Relaxed structures: Hf2ZrGeO8

In Hf2ZrGeO8, every Hf atom was replaced by Si, Ti or Nb. Each began in the structure of Hf2ZrGeO8, and the atoms and the lattice relaxed within its symmetry.

Si2ZrGeO8 (I-42m), unstable to distortion according to a learned potential, relaxed in PBEsol (Quantum ESPRESSO):
{"group": "I-42m", "cell": {"a": 4.532, "c": 11.227}, "sites": [["Ge", "2a", 0, 0, 0], ["O", "8i", 0.2199, 0.2199, 0.6882], ["O", "8i", 0.2274, 0.2274, 0.9165], ["Si", "4d", 0, 0.5, 0.25], ["Zr", "2b", 0, 0, 0.5]]}

Ti2ZrGeO8 (I-42m), unstable to distortion according to a learned potential, relaxed in r2SCAN (VASP):
{"group": "I-42m", "cell": {"a": 4.82, "c": 10.492}, "sites": [["Ge", "2a", 0, 0, 0], ["O", "8i", 0.2067, 0.2067, 0.6712], ["O", "8i", 0.2209, 0.2209, 0.9132], ["Ti", "4d", 0, 0.5, 0.25], ["Zr", "2b", 0, 0, 0.5]]}

Ti2ZrGeO8 (I-42m), unstable to distortion according to a learned potential, relaxed in PBEsol (Quantum ESPRESSO):
{"group": "I-42m", "cell": {"a": 4.806, "c": 10.408}, "sites": [["Ge", "2a", 0, 0, 0], ["O", "8i", 0.2071, 0.2071, 0.6704], ["O", "8i", 0.2215, 0.2215, 0.9117], ["Ti", "4d", 0, 0.5, 0.25], ["Zr", "2b", 0, 0, 0.5]]}

Nb2ZrGeO8 (I-42m), unstable to distortion according to a learned potential, relaxed in PBEsol (Quantum ESPRESSO):
{"group": "I-42m", "cell": {"a": 4.932, "c": 10.299}, "sites": [["Ge", "2a", 0, 0, 0], ["Nb", "4d", 0, 0.5, 0.25], ["O", "8i", 0.1994, 0.1994, 0.6596], ["O", "8i", 0.2154, 0.2154, 0.9057], ["Zr", "2b", 0, 0, 0.5]]}

Ti2ZrGeO8 (I-42m), held on the lattice of Hf2ZrGeO8, relaxed in r2SCAN (VASP):
{"group": "I-42m", "cell": {"a": 4.98, "c": 10.446}, "sites": [["Ge", "2a", 0, 0, 0], ["O", "8i", 0.2051, 0.2051, 0.673], ["O", "8i", 0.2207, 0.2207, 0.916], ["Ti", "4d", 0, 0.5, 0.25], ["Zr", "2b", 0, 0, 0.5]]}

Ti2ZrGeO8 (I-42m), held on the lattice of Hf2ZrGeO8, relaxed in PBEsol (Quantum ESPRESSO):
{"group": "I-42m", "cell": {"a": 4.978, "c": 10.395}, "sites": [["Ge", "2a", 0, 0, 0], ["O", "8i", 0.2053, 0.2053, 0.6727], ["O", "8i", 0.2215, 0.2215, 0.9151], ["Ti", "4d", 0, 0.5, 0.25], ["Zr", "2b", 0, 0, 0.5]]}
